Cubic Cs3GdCl6 from first principles

The starting structure is Materials Project mp-1112364.

Method
VASP relaxed the atoms and the lattice in PBE+U, with PBE PAW potentials (Cl, Cs_sv, Gd), a 520 eV cutoff, Gaussian smearing of 0.05 eV, U = 6 eV on Gd f and 3×3×3 k-points along the computed cell's own vectors. The spins are collinear and spin–orbit coupling is left out, so no moment has an orbital part. An atom's moment is the part within a sphere round it, so the atoms' moments needn't add up to the cell's. In a test, a search of spin orders like the one below ended with antiparallel spins for three in four known antiferromagnets, and with parallel ones for seven in eight ferromagnets.

Computing times, on virtual CPUs of a shared server
Method | k-points | Work | Runs | Total CPU time
PBE+U (VASP) | 3×3×3 | 1 cell of 10 atoms, relaxed | 4 | 2.3 h
A total includes any relaxation, mostly from another method's geometry, and further runs for band edges, spin states, other properties or references, whose cells and meshes can differ.

A machine-learned potential finds that the relaxed structure, once disturbed, distorts and gains about 38 meV per atom or more. The PBE+U formation energy is against the pure elements, each relaxed by the same method. It includes the fitted corrections of Wang et al. (2021) that the Materials Project uses: −0.614 eV for each Cl. In a test on known compounds, such values lay typically 0.05 eV per atom from measured enthalpies, and over 0.18 in one case of ten. It doesn't show whether the crystal is stable against other compounds.

Structure
The crystal is cubic (Fm-3m). Its 10-atom cell in JSON:
{"lattice_angstrom": [[0.0, 5.9624, 5.9624], [5.9624, 0.0, 5.9624], [5.9624, 5.9624, 0.0]], "species": ["Cl", "Cl", "Cl", "Cl", "Cl", "Cl", "Cs", "Cs", "Cs", "Gd"], "fractional": [[0.7755, 0.2245, 0.2245], [0.2245, 0.2245, 0.7755], [0.2245, 0.7755, 0.7755], [0.2245, 0.7755, 0.2245], [0.7755, 0.2245, 0.7755], [0.7755, 0.7755, 0.2245], [0.75, 0.75, 0.75], [0.25, 0.25, 0.25], [0.5, 0.5, 0.5], [0.0, 0.0, 0.0]]}

Spin moments in μB, in the same order of atoms:
PBE+U: −0.01 −0.01 −0.01 −0.01 −0.01 −0.01 0.00 0.00 0.00 6.85

Results
Net spin moment of the 10-atom cell: PBE+U gives 7.00 μB
Formation energy: PBE+U gives −2.514 eV/atom
Volume: PBE+U gives 42.39 Å³ per atom

In PBE+U the state given has parallel spins, and a gap at the computed k-points. Its spins started with sizes of 7 μB on Gd. The crystal was first relaxed from a start with parallel spins, and one other pattern of signs was then tried at that geometry. The first state is the one given. The other had antiparallel spins that cancel, and lay within 1 meV per atom of Gd of it, above or below. So small a difference leaves the true order open. The relaxation kept the symmetry of the atoms and their starting spins. Any distortions of under 0.02 Å were then averaged out.